Relaxed structures: InGa3Te4

Biaxial strain was applied to InGa3Te4 in the (0001) plane. Positive strain is tensile. The atoms and the rest of the lattice relaxed, so that the only stress is the imposed one.

InGa3Te4 (P3m1), +1.5% biaxial strain in the (0001) plane, relaxed in PBE+D3(BJ) (VASP):
{"group": "P3m1", "cell": {"a": 4.191, "c": 16.765}, "sites": [["Ga", "1b", "1/3", "2/3", 0.8328], ["Ga", "1c", "2/3", "1/3", 0.1757], ["Ga", "1c", "2/3", "1/3", 0.3219], ["In", "1b", "1/3", "2/3", 0.6765], ["Te", "1b", "1/3", "2/3", 0.1024], ["Te", "1b", "1/3", "2/3", 0.3951], ["Te", "1c", "2/3", "1/3", 0.5889], ["Te", "1c", "2/3", "1/3", 0.9067]]}

InGa3Te4 (P3m1), +3% biaxial strain in the (0001) plane, relaxed in PBE+D3(BJ) (VASP):
{"group": "P3m1", "cell": {"a": 4.253, "c": 16.609}, "sites": [["Ga", "1b", "1/3", "2/3", 0.8336], ["Ga", "1c", "2/3", "1/3", 0.1749], ["Ga", "1c", "2/3", "1/3", 0.3228], ["In", "1b", "1/3", "2/3", 0.6756], ["Te", "1b", "1/3", "2/3", 0.1028], ["Te", "1b", "1/3", "2/3", 0.3948], ["Te", "1c", "2/3", "1/3", 0.5892], ["Te", "1c", "2/3", "1/3", 0.9064]]}

InGa3Te4 (P3m1), +4.5% biaxial strain in the (0001) plane, relaxed in PBE+D3(BJ) (VASP):
{"group": "P3m1", "cell": {"a": 4.315, "c": 16.459}, "sites": [["Ga", "1b", "1/3", "2/3", 0.8345], ["Ga", "1c", "2/3", "1/3", 0.1739], ["Ga", "1c", "2/3", "1/3", 0.3235], ["In", "1b", "1/3", "2/3", 0.6747], ["Te", "1b", "1/3", "2/3", 0.103], ["Te", "1b", "1/3", "2/3", 0.3943], ["Te", "1c", "2/3", "1/3", 0.5898], ["Te", "1c", "2/3", "1/3", 0.9062]]}

InGa3Te4 (P3m1), +4.5% biaxial strain in the (0001) plane, other dimensions held, relaxed in PBE+D3(BJ) (VASP):
{"group": "P3m1", "cell": {"a": 4.315, "c": 16.914}, "sites": [["Ga", "1b", "1/3", "2/3", 0.8324], ["Ga", "1c", "2/3", "1/3", 0.1758], ["Ga", "1c", "2/3", "1/3", 0.3219], ["In", "1b", "1/3", "2/3", 0.6763], ["Te", "1b", "1/3", "2/3", 0.1062], ["Te", "1b", "1/3", "2/3", 0.3915], ["Te", "1c", "2/3", "1/3", 0.5931], ["Te", "1c", "2/3", "1/3", 0.9029]]}
